MoIrCo2 (P4/mmm)

MoIrCo2 was built from TaIrCo2 (P4/mmm; itself made from TaCo3 by substitution) by replacing Ta by Mo.

We optimised the atoms and lattice with plane-wave PBEsol in VASP, keeping the symmetry. We then ran r2SCAN (VASP) on the result. For comparison we relaxed it with PBE (Quantum ESPRESSO).

Computing times, on virtual CPUs of a shared server
Method | k-points | One run
PBEsol (VASP) | 10×10×10 | not given
PBE (Quantum ESPRESSO) | 10×10×10 | 1.8 min on 8 CPUs
r2SCAN (VASP) | 10×10×10 | not given
One run is the wall time to compute the 4-atom cell from scratch, at fixed geometry with those k-points, plus any analysis of its bands, orbitals and charges, which differs between methods.

The density of states is a broadened average over interpolated bands, and can be 20% or more from the value at the Fermi level itself. The Fermi velocity is from interpolated bands, which at times puts it 10 to 20% too low. The spins were started parallel, and another order may lie lower.

data_MoIrCo2
_symmetry_space_group_name_H-M 'P4/mmm'
_symmetry_Int_Tables_number 123
_cell_length_a 3.687
_cell_length_b 3.687
_cell_length_c 3.609
_cell_angle_alpha 90
_cell_angle_beta 90
_cell_angle_gamma 90
loop_
_atom_site_label
_atom_site_fract_x
_atom_site_fract_y
_atom_site_fract_z
Co1 0 0.5 0.5
Mo1 0 0 0
Ir1 0.5 0.5 0

Property | Method and value
Formation energy (eV/atom) | PBEsol gives −0.124, PBE gives −0.072
Spin moment per atom (μB) | PBEsol gives 0.16, r2SCAN gives 0.33, PBE gives 0.20
Volume per atom (Å³) | PBEsol gives 12.27, PBE gives 12.68
Bulk modulus (GPa) | PBEsol gives 311
Density of states at E_F (states/eV per atom) | PBEsol gives 0.88, r2SCAN gives 0.68, PBE gives 0.87
Shear modulus (GPa) | PBEsol gives 168
Debye temperature from elasticity (K) | PBEsol gives 503
Highest phonon at Γ (cm⁻¹) | PBEsol gives 233, PBE gives 220
Mean Fermi velocity (10⁵ m/s) | PBEsol gives 2.9, r2SCAN gives 3.3, PBE gives 2.9

It has no band gap in PBEsol, and the states at the Fermi level are mainly Co d and Mo d.

At 0 K, PBEsol finds no imaginary vibration at the zone centre.